LaSeS (Cm)

This crystal was modelled from LaSe2 (Immm) by replacing 50% of the Se by S in an ordered pattern.

How was it computed?
Our DFT code relaxed the cell in r2SCAN, with our DFT code's soft PAW datasets, plane waves to 500 eV, Gaussian smearing of 0.02 eV. That geometry also served for the hybrid HSE06 (VASP). A copy was also relaxed with PBEsol (our DFT code).

Computing times, on virtual CPUs of a shared AMD EPYC server
Method | k-points | One run
r2SCAN (our DFT code) | 6×6×6 | 2 min on 1 CPU
PBEsol (our DFT code) | 6×6×6 | 57 s on 1 CPU
r2SCAN+SOC (our DFT code) | 6×6×6 | 94 s on 2 CPUs
HSE06 (VASP) | 3×3×3 | not given
HISS+SOC (our DFT code) | 3×3×3 | 4.1 min on 2 CPUs
One run is the wall time to compute the 6-atom cell from scratch, at fixed geometry with those k-points, plus any analysis of its bands, orbitals and charges, which differs between methods.

The formation energy's elemental references include the S8 molecule.

Where are the atoms?
The crystal is monoclinic (Cm). Its primitive cell in POSCAR format:
LaSeS
1.0
0 -4.2939 0
0.011 0 5.7567
-6.8661 2.1469 -2.8912
Se S La
2 2 2
Direct
0.9991 0.2916 0.9982
0.7065 0.2115 0.4129
0.0002 0.6839 0.0004
0.289 0.7942 0.578
0.6539 0.6595 0.3079
0.3513 0.3593 0.7025

La has 4 S at 2.84 to 3.18 and 4 Se at 2.93 to 3.26 Å.

What is known of its stability?
At 0 K, r2SCAN finds no imaginary vibration at the zone centre. Its r2SCAN energy of mixing from LaSe2 and LaS2 in the Immm structure is +15 meV/atom.

What does the calculation predict?
Property | r2SCAN | HSE06 | PBEsol
Band gap (eV) | 1.75 | 2.30 | 1.21
Formation energy (eV/atom) | −2.038 | n/a | −1.767
Volume per atom (Å³) | 28.26 | n/a | 26.88
Mean static permittivity | 15.3 | n/a | 15.6
Bulk modulus (GPa) | n/a | n/a | 50
Harmonic-mean electron mass (m_e) | 0.595 | n/a | 0.552

In r2SCAN the gap is indirect; the valence edge is mainly Se p and S p; the conduction edge is mainly Se p, La d and S p. MN12-L in the program VASP has no result, as it failed a test of convergence.